Computed properties of Sn4SeS5Te2 (P1)

Sn4SeS5Te2 was modelled from Pt2Se3Te (Cm; itself made from PtSe2 by substitution) by replacing 83.3% of the Se by S in an ordered pattern, then replacing Pt by Sn.

The geometry is from r2SCAN+D3(BJ) (our DFT code, 500 eV cutoff). Single-point runs followed with the hybrid HSE06+D3(BJ) (VASP) and optB86b-vdW (VASP). Values from rVV10 (our DFT code) follow a separate relaxation.

Computing times, on virtual CPUs of a shared AMD EPYC server
Method | k-points | One run
r2SCAN+D3(BJ) (our DFT code) | 6×6×5 | 3.7 min on 2 CPUs
r2SCAN+D3(BJ) (VASP) | 6×6×5 | not given
rVV10 (our DFT code) | 6×6×5 | 2.5 min on 2 CPUs
optB86b-vdW (VASP) | 6×6×5 | not given
r2SCAN+SOC (our DFT code) | 6×6×5 | 4.6 min on 6 CPUs
v2-sregTM (VASP) | 6×6×5 | not given
HSE06+D3(BJ) (VASP) | 3×3×3 | not given
One run is the wall time to compute the 12-atom cell from scratch, at fixed geometry with those k-points, plus any analysis of its bands, orbitals and charges, which differs between methods.

Spin-orbit coupling is left out of the properties listed below, though the crystal holds Te. The formation energy's elemental references include the S8 molecule. The density of states is a broadened average over interpolated bands, and can be 20% or more from the value at the Fermi level itself.

The crystal is triclinic (P1). Its primitive cell in extended XYZ format, in Å:
12
Lattice="-3.8943 1.9033 -5.9117 -7.0425 -1.9053 -0.1665 -3.1459 3.8083 5.7464" pbc="T T T"
S -6.252 1.901 -4.728
S -9.415 1.906 1.011
S -7.976 1.901 4.309
S -7.845 -0.003 -1.849
S -7.847 3.81 -1.846
Se -4.694 1.904 -1.349
Te -6.025 0.009 1.63
Te -6.022 3.797 1.632
Sn -3.191 3.808 5.694
Sn -7.112 1.904 -0.216
Sn -1.645 1.916 2.854
Sn -8.682 3.795 2.69

Property | r2SCAN+D3(BJ) | HSE06+D3(BJ) | rVV10 | optB86b-vdW
Band gap (eV) | 0.12 | 0.43 | 0.00 | 0.00
Formation energy (eV/atom) | −0.414 | n/a | −0.320 | n/a
Volume per atom (Å³) | 26.01 | n/a | 26.62 | n/a
Density of states within 0.4 eV of E_F (states/eV per atom) | n/a | n/a | 0.25 | 0.16